Relaxed structures: Pt3Pb

In Pt3Pb, every Pt atom was replaced by Sc, Ni or Hf. Each began in the structure of Pt3Pb, and the atoms and the lattice relaxed within its symmetry.

Pt3Pb (Pm-3m), relaxed in revTPSS (VASP):
{"group": "Pm-3m", "cell": {"a": 4.06}, "sites": [["Pb", "1a", 0, 0, 0], ["Pt", "3c", 0, 0.5, 0.5]]}

Sc3Pb (Pm-3m), relaxed in PBEsol (our DFT code):
{"group": "Pm-3m", "cell": {"a": 4.493}, "sites": [["Pb", "1a", 0, 0, 0], ["Sc", "3c", 0, 0.5, 0.5]]}

Sc3Pb (Pm-3m), relaxed in LDA (GPAW):
{"group": "Pm-3m", "cell": {"a": 4.427}, "sites": [["Pb", "1a", 0, 0, 0], ["Sc", "3c", 0, 0.5, 0.5]]}

Sc3Pb (Pm-3m), relaxed in revTPSS (VASP):
{"group": "Pm-3m", "cell": {"a": 4.52}, "sites": [["Pb", "1a", 0, 0, 0], ["Sc", "3c", 0, 0.5, 0.5]]}

Sc3Pb (Pm-3m), relaxed in HSE06 (our DFT code):
{"group": "Pm-3m", "cell": {"a": 4.567}, "sites": [["Pb", "1a", 0, 0, 0], ["Sc", "3c", 0, 0.5, 0.5]]}

Sc3Pb (Pm-3m), relaxed in HISS (our DFT code):
{"group": "Pm-3m", "cell": {"a": 4.568}, "sites": [["Pb", "1a", 0, 0, 0], ["Sc", "3c", 0, 0.5, 0.5]]}

Ni3Pb (Pm-3m), relaxed in revTPSS (VASP):
{"group": "Pm-3m", "cell": {"a": 3.735}, "sites": [["Ni", "3c", 0, 0.5, 0.5], ["Pb", "1a", 0, 0, 0]]}

Ni3Pb (Pm-3m), relaxed in HSE06 (our DFT code):
{"group": "Pm-3m", "cell": {"a": 3.757}, "sites": [["Ni", "3c", 0, 0.5, 0.5], ["Pb", "1a", 0, 0, 0]]}

Ni3Pb (Pm-3m), relaxed in HISS (our DFT code):
{"group": "Pm-3m", "cell": {"a": 3.736}, "sites": [["Ni", "3c", 0, 0.5, 0.5], ["Pb", "1a", 0, 0, 0]]}

Hf3Pb (Pm-3m), relaxed in revTPSS (VASP):
{"group": "Pm-3m", "cell": {"a": 4.418}, "sites": [["Hf", "3c", 0, 0.5, 0.5], ["Pb", "1a", 0, 0, 0]]}

Hf3Pb (Pm-3m), relaxed in HISS (our DFT code):
{"group": "Pm-3m", "cell": {"a": 4.467}, "sites": [["Hf", "3c", 0, 0.5, 0.5], ["Pb", "1a", 0, 0, 0]]}

Ni3Pb (Pm-3m), held on the lattice of Pt3Pb, spin-polarized, relaxed in r2SCAN (our DFT code):
{"group": "Pm-3m", "cell": {"a": 4.093}, "sites": [["Ni", "3c", 0, 0.5, 0.5], ["Pb", "1a", 0, 0, 0]]}

Ni3Pb (Pm-3m), held on the lattice of Pt3Pb, spin-polarized, relaxed in PBEsol (our DFT code):
{"group": "Pm-3m", "cell": {"a": 4.068}, "sites": [["Ni", "3c", 0, 0.5, 0.5], ["Pb", "1a", 0, 0, 0]]}

Ni3Pb (Pm-3m), held on the lattice of Pt3Pb, spin-polarized, relaxed in revTPSS (VASP):
{"group": "Pm-3m", "cell": {"a": 4.06}, "sites": [["Ni", "3c", 0, 0.5, 0.5], ["Pb", "1a", 0, 0, 0]]}

Ni3Pb (Pm-3m), held on the lattice of Pt3Pb, spin-polarized, relaxed in HSE06 (our DFT code):
{"group": "Pm-3m", "cell": {"a": 4.078}, "sites": [["Ni", "3c", 0, 0.5, 0.5], ["Pb", "1a", 0, 0, 0]]}

Ni3Pb (Pm-3m), held on the lattice of Pt3Pb, spin-polarized, relaxed in HISS (our DFT code):
{"group": "Pm-3m", "cell": {"a": 4.063}, "sites": [["Ni", "3c", 0, 0.5, 0.5], ["Pb", "1a", 0, 0, 0]]}
